Crystal record: ZrCrCu (P4/nmm)

ZrCrCu was built from ZrTiCu (P4/nmm) by replacing Ti by Cr.

How was it computed?
r2SCAN: meta-GGA DFT (VASP), gave the structure
PBEsol: plane-wave DFT (VASP), relaxed for itself

Computing times, on virtual CPUs of a shared Intel Xeon server
Method | k-points | One run
r2SCAN (VASP) | 12×12×3 | not given
r2SCAN (GPAW) | 12×12×3 | 3.8 min on 4 CPUs
PBEsol (VASP) | 12×12×3 | not given
MS-PBEl (VASP) | 12×12×3 | not given
One run is the wall time to compute the 6-atom cell from scratch, at fixed geometry with those k-points, plus any analysis of its bands, orbitals and charges, which differs between methods.

The properties listed below are for a state without spin. A further run found that under PBEsol a magnetic state lies lower, so the missing moment comes from the set-up and isn't that functional's prediction. Bulk ZrCrCu was computed without spin, since parallel spins gain little or nothing in it. At its relaxed geometry under PBEsol, an antiparallel start keeps its moments and ends about 55 meV per magnetic atom lower, so the moment, gap and stability given are not the ground state's. The density of states is a broadened average over interpolated bands, and can be 20% or more from the value at the Fermi level itself.

Where are the atoms?
Tetragonal, P4/nmm (No. 129, origin choice 1), with a = 2.963 Å, c = 10.413 Å
Cr 2c (1/2, 0, 0.4484)
Cu 2c (0, 1/2, 0.3012)
Zr 2c (1/2, 0, 0.1152)

What is known of its stability?
In r2SCAN it is unstable against its elements, as long as it has no moment.

What does the calculation predict?
Formation energy (eV/atom): r2SCAN gives 0.270, PBEsol gives 0.159
Volume per atom (Å³): r2SCAN gives 15.24, PBEsol gives 14.91
Density of states at E_F (states/eV per atom): r2SCAN gives 1.08, PBEsol gives 1.17

It has no band gap in r2SCAN, and the states at the Fermi level are mainly Cr d and Zr d. The machine-learned potential SevenNet-l3i5 has no result, as it relaxes the crystal to another structure.